Relaxed structures: ZnSiH6

In ZnSiH6, one H atom in 24 (next to 1 Si) was replaced by O or F. All runs used one cell of 32 atoms, in which the atoms and the lattice relaxed.

O substituting for H (next to 1 Si) in ZnSiH6 (Imma), 1 in 24, relaxed in PBE (GPAW):
32
Lattice="-6.3376 0.0134 -0.0301 0.0135 -6.4028 0.0109 0.0442 -0.0158 9.4023" pbc="T T T"
Si -3.156 -3.253 0.009
Si -3.157 -0.06 0.047
H -3.162 -1.657 0.574
H -4.286 -6.14 1.126
H -4.334 -3.56 1.07
H -2.04 -6.171 1.166
H -2.102 -3.542 1.172
H -0.067 -4.84 1.746
Zn -4.805 -4.8 2.31
Zn -1.613 -4.857 2.456
H -3.225 -4.826 2.942
H -5.29 -6.071 3.438
H -5.234 -3.414 3.436
H -1.154 -3.415 3.533
H -1.136 -6.062 3.709
H -0.032 -1.535 4.092
Si 0.01 -3.102 4.597
Si -6.22 -6.303 4.736
H -0.075 -4.678 5.069
H -5.166 -2.863 5.601
H -1.098 -2.82 5.702
O -4.934 -0.067 5.696
H -1.08 -0.274 5.779
H -3.038 -1.799 6.635
Zn -4.691 -1.499 6.926
Zn -1.445 -1.589 7.054
H -6.243 -1.753 7.656
H -4.208 -2.932 8.334
H -1.95 -2.991 8.396
H -4.215 -0.377 8.393
H -1.944 -0.353 8.397
H -3.093 -4.879 8.96

F substituting for H (next to 1 Si) in ZnSiH6 (Imma), 1 in 24, relaxed in PBE (GPAW):
32
Lattice="-6.3453 0.06 -0.0498 0.0607 -6.4298 0.079 0.0744 -0.1165 9.4639" pbc="T T T"
Si -3.118 -3.252 0.031
Si -3.169 -0.034 0.01
H -3.141 -1.635 0.498
H -4.257 -3.501 1.117
H -2.004 -3.508 1.12
H -4.249 -6.181 1.161
H -1.987 -6.174 1.153
H 0.029 -4.846 1.816
Zn -4.715 -4.798 2.339
Zn -1.534 -4.835 2.448
H -3.132 -4.806 2.964
H -5.213 -6.066 3.61
H -5.167 -3.436 3.597
H -1.085 -3.43 3.627
H -1.098 -6.178 3.714
H -6.257 -1.513 4.194
Si 0.053 -3.168 4.698
Si 0.069 -6.373 4.783
H -0.026 -4.776 5.188
H -5.157 -2.889 5.754
H -1.054 -2.879 5.789
H -1.035 -0.291 5.809
F -5.03 -0.063 5.767
H -3.07 -1.756 6.596
Zn -4.66 -1.811 7.162
Zn -1.488 -1.709 7.171
H -6.255 -1.742 7.704
H -4.194 -3.118 8.428
H -1.937 -3.104 8.404
H -4.206 -0.464 8.403
H -1.951 -0.405 8.378
H -3.054 -4.982 9.046
